Monoclinic Mg2Zn4InGa3O12 from first principles

Mg2Zn4InGa3O12 was modelled from MgZn2In2O6 (R3m; itself made from Zn3In2O6 by substitution) by replacing 75% of the In by Ga in an ordered pattern.

How was it computed?
PBEsol: plane-wave DFT (VASP), gave the structure
HSE06@PBE: hybrid DFT (GPAW), at the PBEsol geometry

Computing times, on virtual CPUs of a shared Intel Xeon server
Method | k-points | One run
PBEsol (VASP) | 6×4×2 | not given
HSE06@PBE (GPAW) | 4×2×1 | 4.4 min on 6 CPUs
One run is the wall time to compute the 22-atom cell from scratch, at fixed geometry with those k-points, plus any analysis of its bands, orbitals and charges, which differs between methods.

What does the calculation predict?
Property | PBEsol | HSE06@PBE
Band gap (eV) | 0.86 | 2.65
Formation energy (eV/atom) | −1.814 | n/a
Volume per atom (Å³) | 11.59 | n/a

In PBEsol the gap is direct in this ordered cell; the valence edge is mainly O p and Zn d; the conduction edge is mainly O s and Ga s.

What is known of its stability?
At 0 K, the machine-learned potential MACE-MPA-0+D3(BJ) finds no imaginary vibration in a supercell of 44 atoms. Its PBEsol energy of mixing from MgZn2In2O6 and MgZn2Ga2O6 in the R3m structure is +44 meV/atom.

Where are the atoms?
The crystal is monoclinic (Pm). Its primitive cell in POSCAR format:
Mg2Zn4InGa3O12
1.0
3.2589 0 0
0 -5.6759 -0.0031
0 1.8844 -13.7818
O Mg Zn Ga In
12 2 4 3 1
Direct
0 0.081 0.2527
0.5 0.5853 0.2634
0 0.9175 0.7479
0.5 0.4195 0.7445
0 0.7778 0.4109
0.5 0.3282 0.4222
0 0.1848 0.5653
0.5 0.6949 0.56
0 0.6866 0.0694
0.5 0.1907 0.0681
0 0.3127 0.9337
0.5 0.8127 0.9356
0 0.8683 0.6045
0.5 0.3716 0.5995
0 0.7274 0.2111
0.5 0.2422 0.209
0 0.2665 0.7896
0.5 0.7646 0.7919
0 0.0009 0.0004
0.5 0.5002 0.0001
0.5 0.6381 0.4127
0 0.1287 0.4071